Computed properties of MoNiRu (P-6m2)

MoNiRu was modelled from MoNiCu (P-6m2) by replacing Cu by Ru.

PBEsol: plane-wave DFT (our DFT code), gave the structure
HSE06: hybrid DFT (our DFT code), relaxed for itself
SevenNet-0: machine-learned potential, relaxed for itself
r2SCAN: meta-GGA DFT (GPAW), relaxed for itself

Computing times, on virtual CPUs of a shared AMD EPYC server
Method | k-points | One run
PBEsol (our DFT code) | 10×10×14 | 20 s on 1 CPU
r2SCAN (GPAW) | 10×10×14 | not given
SCAN+rVV10 (VASP) | 10×10×14 | not given
HSE06 (our DFT code) | 8×8×11 | 43 s on 2 CPUs
SevenNet-0 | n/a | under 1 s on 1 CPU
PBEsol+DMFT (w2dynamics) | 24×18×18 | not given
One run is the wall time to compute the 3-atom cell from scratch, at fixed geometry with those k-points, plus any analysis of its bands, orbitals and charges, which differs between methods. DMFT's k-points and times are for primitive cells, which can have fewer atoms, and one run covers its bands and all the iterations of its loop.

The properties listed below are for a state with no moment on Ni. The Fermi velocity is from interpolated bands, which at times puts it 10 to 20% too low. HSE06 tends to make a metal's bands too wide and its moments too large, so a GGA is often nearer to measurement. The density of states is a broadened average over interpolated bands, and can be 20% or more from the value at the Fermi level itself.

data_MoNiRu
_symmetry_space_group_name_H-M 'P-6m2'
_symmetry_Int_Tables_number 187
_cell_length_a 4.168
_cell_length_b 4.168
_cell_length_c 2.632
_cell_angle_alpha 90
_cell_angle_beta 90
_cell_angle_gamma 120
loop_
_atom_site_label
_atom_site_fract_x
_atom_site_fract_y
_atom_site_fract_z
Ni1 0.3333 0.6667 0.5
Ru1 0.6667 0.3333 0.5
Mo1 0 0 0

Property | PBEsol | HSE06 | SevenNet-0 | r2SCAN
Formation energy (eV/atom) | 0.153 | 0.306 | −0.071 | 0.193
Volume per atom (Å³) | 13.20 | 13.19 | 13.49 | 13.43
Bulk modulus (GPa) | 280 | 284 | 302 | n/a
Density of states at E_F (states/eV per atom) | 1.47 | 0.97 | n/a | 1.46
Shear modulus (GPa) | 72 | 49 | 66 | n/a
Debye temperature from elasticity (K) | 368 | 305 | 355 | n/a
Highest phonon at Γ (cm⁻¹) | 277 | 288 | 215 | n/a
Mean Fermi velocity (10⁵ m/s) | 2.9 | 3.9 | n/a | 2.9

It has no band gap in PBEsol, and the states at the Fermi level are mainly Ru d, Ni d and Mo d. It has none in HSE06 either. Dynamical mean-field theory (PBEsol+DMFT in w2dynamics; U = 3.2 eV and J = 0.53 eV on Mo d; U = 8.5 eV and J = 0.93 eV on Ni d; U = 4.7 eV and J = 0.62 eV on Ru d) describes the paramagnet at 600 K. Such results depend on U and J. The paramagnet is a Fermi liquid. It has a mass enhancement of 1.3 and no large unscreened d moment.

At 0 K, PBEsol finds no imaginary vibration at the zone centre, though HSE06 finds it unstable, with imaginary vibration at the zone centre (down to 33i cm⁻¹). In PBEsol it is unstable against its elements.